Relaxed structures: Ga5N2P2Sb

One point defect at a time was put into Ga5N2P2Sb: Ga-on-N antisite (1-fold site); P vacancy (site 2 of 2); Ga vacancy (site 3 of 5). The perfect cell has 30 atoms. Its lattice was held, and the atoms relaxed.

Ga5N2P2Sb (Cm), relaxed in PBEsol:
{"group": "Cm", "cell": {"a": 6.304, "b": 3.639, "c": 15.716, "beta": 97.68}, "sites": [["Ga", "2a", 0.0019, 0, 0.0061], ["Ga", "2a", 0.0991, 0.5, 0.7975], ["Ga", "2a", 0.1964, 0, 0.5889], ["Ga", "2a", 0.3115, 0.5, 0.434], ["Ga", "2a", 0.3875, 0, 0.1626], ["N", "2a", 0.1541, 0, 0.462], ["N", "2a", 0.3464, 0, 0.0396], ["P", "2a", 0.0492, 0.5, 0.6473], ["P", "2a", 0.4515, 0.5, 0.8547], ["Sb", "2a", 0.2523, 0.5, 0.2571]]}

Ga5N2P2Sb (Cm), relaxed in r2SCAN:
{"group": "Cm", "cell": {"a": 6.358, "b": 3.671, "c": 15.595, "beta": 97.81}, "sites": [["Ga", "2a", 0.1117, 0.5, 0.8355], ["Ga", "2a", 0.1893, 0, 0.5679], ["Ga", "2a", 0.3036, 0.5, 0.4109], ["Ga", "2a", 0.4007, 0, 0.2018], ["Ga", "2a", 0.4978, 0.5, 0.9932], ["N", "2a", 0.1532, 0.5, 0.9593], ["N", "2a", 0.3461, 0.5, 0.5382], ["P", "2a", 0.0486, 0, 0.1456], ["P", "2a", 0.4511, 0, 0.3534], ["Sb", "2a", 0.248, 0, 0.7442]]}

A neutral P vacancy (site 2 of 2) in Ga5N2P2Sb (Cm), 30-atom cell, relaxed in PBEsol:
29
Lattice="5.459 -3.1518 0 -5.459 -3.1518 0 1.8197 -1.0506 -15.5746" pbc="T T T"
Ga 1.964 -1.134 -15.505
P 0.051 -4.308 -13.267
P 3.756 -4.194 -13.267
P 2.035 -1.175 -13.095
Ga 1.936 -5.286 -12.424
Ga 0.087 -2.186 -12.424
Ga 3.862 -2.23 -12.016
P 1.766 -5.065 -10.09
P -0.19 -2.149 -10.09
Ga 5.113 -2.952 -9.536
Ga -2.1 -3.443 -9.217
Ga 1.931 -2.763 -9.217
N 5.213 -3.01 -7.452
N -1.946 -3.067 -7.237
N 1.684 -3.085 -7.237
Ga -0.137 -4.127 -6.923
Ga 3.506 -4.122 -6.923
Ga 1.66 -0.958 -6.873
Sb 0.043 -4.227 -4.031
Sb 3.682 -4.227 -4.031
Sb 1.899 -1.096 -4.041
Ga 1.868 -5.307 -2.486
Ga 3.736 -2.157 -2.453
Ga 0.071 -2.116 -2.486
N -3.568 -2.167 -0.574
N 0.093 -2.13 -0.574
N 3.708 -2.141 -0.551
Ga -1.771 -3.217 -0.024
Ga 1.9 -3.161 -0.024

A neutral P vacancy (site 2 of 2) in Ga5N2P2Sb (Cm), 30-atom cell, relaxed in r2SCAN:
29
Lattice="5.5063 -3.179 0 -5.5063 -3.179 0 1.8354 -1.0597 -15.4504" pbc="T T T"
Ga 2.107 -1.216 -15.39
P 0.058 -4.334 -13.169
P 3.782 -4.241 -13.169
P 2.035 -1.175 -13.004
Ga 1.946 -5.33 -12.341
Ga 0.082 -2.199 -12.341
Ga 3.887 -2.244 -11.955
P 1.788 -5.11 -10.002
P -0.187 -2.172 -10.002
Ga 5.237 -3.023 -9.401
Ga -2.132 -3.456 -9.119
Ga 1.927 -2.784 -9.119
N 5.237 -3.024 -7.371
N 1.753 -3.167 -7.155
N -1.887 -3.114 -7.155
Ga -0.099 -4.199 -6.795
Ga 3.587 -4.173 -6.795
Ga 1.839 -1.062 -6.76
Sb 3.687 -4.253 -3.957
Sb 0.021 -4.246 -3.957
Sb 1.856 -1.072 -4.029
Ga 1.853 -5.346 -2.512
Ga 0.05 -2.111 -2.512
Ga 3.695 -2.133 -2.514
N -3.616 -2.257 -0.609
N 0.146 -2.098 -0.609
N 3.592 -2.074 -0.624
Ga -1.921 -3.294 -0.038
Ga 1.893 -3.047 -0.038

A neutral Ga vacancy (site 3 of 5) in Ga5N2P2Sb (Cm), 30-atom cell, relaxed in PBEsol:
29
Lattice="5.459 -3.1518 0 -5.459 -3.1518 0 1.8197 -1.0506 -15.5746" pbc="T T T"
Ga 0.009 -4.207 -15.57
P 0.011 -4.209 -13.242
P 3.639 -4.189 -13.246
P 1.808 -1.057 -13.246
Ga 1.835 -5.262 -12.317
Ga -1.82 -5.236 -12.318
Ga -0.015 -2.109 -12.318
P 2.137 -5.436 -10.01
P -1.821 -4.888 -10.011
P -0.317 -2.283 -10.011
Ga 1.819 -3.152 -9.364
Ga 5.459 -3.151 -9.364
N 1.82 -3.152 -7.334
N 5.46 -3.152 -7.334
N -1.818 -3.153 -7.056
Ga 3.64 -4.299 -6.997
Ga -3.555 -4.155 -6.997
Ga -0.082 -4.155 -6.997
Sb 0.022 -4.215 -4.041
Sb 3.631 -4.191 -4.041
Sb 1.805 -1.049 -4.041
Ga 1.827 -5.257 -2.458
Ga -1.82 -5.243 -2.48
Ga -0.008 -2.106 -2.48
N 1.826 -5.257 -0.551
N -1.82 -5.245 -0.573
N -0.007 -2.105 -0.573
Ga 1.82 -3.142 -0.001
Ga -0.009 -0.005 -0.001

A neutral Ga vacancy (site 3 of 5) in Ga5N2P2Sb (Cm), 30-atom cell, relaxed in r2SCAN:
29
Lattice="5.5063 -3.179 0 -5.5063 -3.179 0 1.8354 -1.0597 -15.4504" pbc="T T T"
P 3.67 -4.23 -13.155
P 1.828 -1.064 -13.155
P 0.007 -4.243 -13.15
Ga -1.836 -5.286 -12.249
Ga 1.846 -5.305 -12.248
Ga -0.011 -2.125 -12.249
P 2.087 -5.443 -9.939
P -1.836 -5.011 -9.94
P -0.249 -2.262 -9.94
Ga 0 -6.358 -9.25
Ga 1.835 -3.18 -9.25
N 1.836 -3.18 -7.242
N 5.507 -3.179 -7.242
N -1.834 -3.18 -6.962
Ga 3.672 -4.35 -6.864
Ga -3.574 -4.184 -6.864
Ga -0.094 -4.184 -6.864
Sb 0.021 -4.251 -3.991
Sb 3.666 -4.221 -3.991
Sb 1.818 -1.065 -3.991
Ga -1.836 -5.285 -2.503
Ga 1.846 -5.304 -2.49
Ga -0.012 -2.125 -2.503
N -1.836 -5.289 -0.597
N 1.844 -5.303 -0.584
N -0.009 -2.124 -0.597
Ga -1.83 -3.182 -0.02
Ga 1.835 -3.171 -0.027
Ga 5.5 -3.183 -0.027
